Crystal record: Mg4Au3Cu (R-3m)

The starting structure is a calculated one from the Alexandria database (agm005938646).

Method
The geometry is from r2SCAN (our DFT code, 500 eV cutoff) under symmetry constraints. Values from PBEsol (our DFT code) and the machine-learned potential MACE-MPA-0 follow a separate relaxation.

Computing times, on virtual CPUs of a shared AMD EPYC server
Method | k-points | One run
r2SCAN (our DFT code) | 10×10×10 | 2 min on 1 CPU
r2SCAN (VASP) | 10×10×10 | not given
PBEsol (our DFT code) | 10×10×10 | 67 s on 1 CPU
HSE06 (our DFT code) | 10×10×10 | 60 s on 16 CPUs
MACE-MPA-0 | n/a | under 1 s on 1 CPU
One run is the wall time to compute the 8-atom cell from scratch, at fixed geometry with those k-points, plus any analysis of its bands, orbitals and charges, which differs between methods.

The density of states is a broadened average over interpolated bands, and can be 20% or more from the value at the Fermi level itself.

Structure
The crystal is trigonal, R-3m (No. 166, hexagonal axes), with a = 4.570 Å, c = 22.504 Å. Its sites are Mg 6c (0, 0, 0.1245), 6c (0, 0, 0.3749); Cu 3a (0, 0, 0); Au 3b (0, 0, 1/2), 6c (0, 0, 0.2538).

Properties
Property | r2SCAN | PBEsol | MACE-MPA-0
Formation energy (eV/atom) | −0.480 | −0.469 | −0.484
Volume per atom (Å³) | 16.96 | 16.77 | 17.45
Bulk modulus (GPa) | n/a | 88 | 72
Density of states at E_F (states/eV per atom) | 0.27 | 0.28 | n/a
Shear modulus (GPa) | n/a | 32 | 28
Debye temperature from elasticity (K) | n/a | 241 | 227
Highest phonon at Γ (cm⁻¹) | n/a | 277 | 254

It has no band gap in r2SCAN. It has none in HSE06 either.

Stability
At 0 K, PBEsol finds no imaginary vibration at the zone centre.